Relaxed structures: HgZnS2

A uniaxial stress strained HgZnS2 along [1-100]. Positive strain is tensile. Indices refer to the conventional cell of the ordered crystal (P63mc). The atoms and the rest of the lattice relaxed, so that the only stress is the imposed one.

HgZnS2 (P63mc), relaxed in r2SCAN (VASP):
{"group": "P6_3mc", "cell": {"a": 3.974, "c": 26.5}, "sites": [["Hg", "2b", "1/3", "2/3", 0.1278], ["Hg", "2b", "1/3", "2/3", 0.3781], ["S", "2a", 0, 0, 0.0868], ["S", "2b", "1/3", "2/3", 0.223], ["S", "2b", "1/3", "2/3", 0.4733], ["S", "2b", "1/3", "2/3", 0.837], ["Zn", "2a", 0, 0, 0.4996], ["Zn", "2b", "1/3", "2/3", 0.7495]]}

HgZnS2 (P63mc), relaxed in PBE+D3(BJ) (SIESTA):
{"group": "P6_3mc", "cell": {"a": 3.968, "c": 26.114}, "sites": [["Hg", "2b", "1/3", "2/3", 0.1271], ["Hg", "2b", "1/3", "2/3", 0.3771], ["S", "2a", 0, 0, 0.0878], ["S", "2b", "1/3", "2/3", 0.2233], ["S", "2b", "1/3", "2/3", 0.4734], ["S", "2b", "1/3", "2/3", 0.838], ["Zn", "2a", 0, 0, 0.4992], ["Zn", "2b", "1/3", "2/3", 0.7492]]}

HgZnS2 (P63mc), +0.75% uniaxial strain along [1-100], relaxed in r2SCAN (VASP):
{"group": "Cmc2_1", "cell": {"a": 3.961, "b": 6.935, "c": 26.453}, "sites": [["Hg", "4a", 0, 0.3309, 0.3724], ["Hg", "4a", 0, 0.3321, 0.122], ["S", "4a", 0, 0.0002, 0.413], ["S", "4a", 0, 0.3304, 0.0266], ["S", "4a", 0, 0.3341, 0.2769], ["S", "4a", 0, 0.3368, 0.6629], ["Zn", "4a", 0, 0.0021, 0.5005], ["Zn", "4a", 0, 0.3333, 0.7505]]}

HgZnS2 (P63mc), +0.75% uniaxial strain along [1-100], relaxed in PBE (VASP):
{"group": "Cmc2_1", "cell": {"a": 4.014, "b": 7.026, "c": 26.645}, "sites": [["Hg", "4a", 0, 0.3311, 0.3728], ["Hg", "4a", 0, 0.3321, 0.1225], ["S", "4a", 0, 0, 0.9126], ["S", "4a", 0, 0.3314, 0.0266], ["S", "4a", 0, 0.3326, 0.2769], ["S", "4a", 0, 0.3367, 0.6624], ["Zn", "4a", 0, 0.0011, 0.5005], ["Zn", "4a", 0, 0.3348, 0.7506]]}

HgZnS2 (P63mc), +0.75% uniaxial strain along [1-100], relaxed in PBE+D3(BJ) (SIESTA):
{"group": "Cmc2_1", "cell": {"a": 3.95, "b": 6.924, "c": 26.078}, "sites": [["Hg", "4a", 0, 0.3287, 0.373], ["Hg", "4a", 0, 0.332, 0.123], ["S", "4a", 0, 0.0014, 0.9121], ["S", "4a", 0, 0.3306, 0.0265], ["S", "4a", 0, 0.3334, 0.2767], ["S", "4a", 0, 0.3374, 0.6619], ["Zn", "4a", 0, 0.0014, 0.5008], ["Zn", "4a", 0, 0.3345, 0.7508]]}

HgZnS2 (P63mc), +1.5% uniaxial strain along [1-100], relaxed in r2SCAN (VASP):
{"group": "Cmc2_1", "cell": {"a": 3.948, "b": 6.987, "c": 26.41}, "sites": [["Hg", "4a", 0, 0.3279, 0.3725], ["Hg", "4a", 0, 0.3309, 0.1222], ["S", "4a", 0, 0.0002, 0.9129], ["S", "4a", 0, 0.3282, 0.0265], ["S", "4a", 0, 0.3347, 0.2768], ["S", "4a", 0, 0.3401, 0.6628], ["Zn", "4a", 0, 0.0034, 0.5005], ["Zn", "4a", 0, 0.3332, 0.7507]]}

HgZnS2 (P63mc), +1.5% uniaxial strain along [1-100], relaxed in PBE (VASP):
{"group": "Cmc2_1", "cell": {"a": 4.001, "b": 7.078, "c": 26.606}, "sites": [["Hg", "4a", 0, 0.3284, 0.373], ["Hg", "4a", 0, 0.3284, 0.1226], ["S", "4a", 0, 0.0005, 0.9125], ["S", "4a", 0, 0.3284, 0.0265], ["S", "4a", 0, 0.3299, 0.2768], ["S", "4a", 0, 0.3422, 0.6623], ["Zn", "4a", 0, 0.0033, 0.5005], ["Zn", "4a", 0, 0.3383, 0.7506]]}

HgZnS2 (P63mc), +1.5% uniaxial strain along [1-100], relaxed in PBE+D3(BJ) (SIESTA):
{"group": "Cmc2_1", "cell": {"a": 3.93, "b": 6.976, "c": 26.046}, "sites": [["Hg", "4a", 0, 0.3238, 0.3732], ["Hg", "4a", 0, 0.3329, 0.1231], ["S", "4a", 0, 0.0032, 0.912], ["S", "4a", 0, 0.3269, 0.0265], ["S", "4a", 0, 0.3335, 0.2766], ["S", "4a", 0, 0.3395, 0.6618], ["Zn", "4a", 0, 0.004, 0.5008], ["Zn", "4a", 0, 0.3357, 0.7509]]}

HgZnS2 (P63mc), +2.25% uniaxial strain along [1-100], relaxed in r2SCAN (VASP):
{"group": "Cmc2_1", "cell": {"a": 3.936, "b": 7.038, "c": 26.358}, "sites": [["Hg", "4a", 0, 0.3262, 0.3727], ["Hg", "4a", 0, 0.3279, 0.1223], ["S", "4a", 0, 0.0003, 0.4128], ["S", "4a", 0, 0.324, 0.0264], ["S", "4a", 0, 0.3319, 0.2767], ["S", "4a", 0, 0.3452, 0.6627], ["Zn", "4a", 0, 0.0071, 0.5006], ["Zn", "4a", 0, 0.3371, 0.7507]]}

HgZnS2 (P63mc), +2.25% uniaxial strain along [1-100], relaxed in PBE (VASP):
{"group": "Cmc2_1", "cell": {"a": 3.989, "b": 7.131, "c": 26.562}, "sites": [["Hg", "4a", 0, 0.3262, 0.3731], ["Hg", "4a", 0, 0.3273, 0.1228], ["S", "4a", 0, 0.0008, 0.9123], ["S", "4a", 0, 0.3268, 0.0264], ["S", "4a", 0, 0.3292, 0.2768], ["S", "4a", 0, 0.3451, 0.6622], ["Zn", "4a", 0, 0.0043, 0.5005], ["Zn", "4a", 0, 0.3395, 0.7506]]}

HgZnS2 (P63mc), +2.25% uniaxial strain along [1-100], relaxed in PBE+D3(BJ) (SIESTA):
{"group": "Cmc2_1", "cell": {"a": 3.916, "b": 7.027, "c": 25.995}, "sites": [["Hg", "4a", 0, 0.3221, 0.3733], ["Hg", "4a", 0, 0.3289, 0.1232], ["S", "4a", 0, 0.0027, 0.9119], ["S", "4a", 0, 0.3237, 0.0263], ["S", "4a", 0, 0.3311, 0.2765], ["S", "4a", 0, 0.3456, 0.6616], ["Zn", "4a", 0, 0.0063, 0.5009], ["Zn", "4a", 0, 0.339, 0.7509]]}

HgZnS2 (P63mc), +2.25% uniaxial strain along [1-100], other dimensions held, relaxed in r2SCAN (VASP):
{"group": "Cmc2_1", "cell": {"a": 3.974, "b": 7.038, "c": 26.5}, "sites": [["Hg", "4a", 0, 0.3292, 0.3728], ["Hg", "4a", 0, 0.3294, 0.1224], ["S", "4a", 0, 0.0012, 0.4127], ["S", "4a", 0, 0.3249, 0.0265], ["S", "4a", 0, 0.3327, 0.2768], ["S", "4a", 0, 0.3417, 0.6626], ["Zn", "4a", 0, 0.0075, 0.5004], ["Zn", "4a", 0, 0.3354, 0.7505]]}

HgZnS2 (P63mc), +2.25% uniaxial strain along [1-100], other dimensions held, relaxed in PBE (VASP):
{"group": "Cmc2_1", "cell": {"a": 4.026, "b": 7.131, "c": 26.687}, "sites": [["Hg", "4a", 0, 0.3287, 0.3732], ["Hg", "4a", 0, 0.3288, 0.1229], ["S", "4a", 0, 0.0002, 0.9123], ["S", "4a", 0, 0.3287, 0.0265], ["S", "4a", 0, 0.33, 0.2768], ["S", "4a", 0, 0.3419, 0.6621], ["Zn", "4a", 0, 0.0033, 0.5004], ["Zn", "4a", 0, 0.338, 0.7505]]}

HgZnS2 (P63mc), +2.25% uniaxial strain along [1-100], other dimensions held, relaxed in PBE+D3(BJ) (SIESTA):
{"group": "Cmc2_1", "cell": {"a": 3.968, "b": 7.027, "c": 26.119}, "sites": [["Hg", "4a", 0, 0.3274, 0.3736], ["Hg", "4a", 0, 0.329, 0.1235], ["S", "4a", 0, 0.001, 0.9117], ["S", "4a", 0, 0.3284, 0.0265], ["S", "4a", 0, 0.3305, 0.2766], ["S", "4a", 0, 0.3423, 0.6614], ["Zn", "4a", 0, 0.0027, 0.5007], ["Zn", "4a", 0, 0.3381, 0.7508]]}
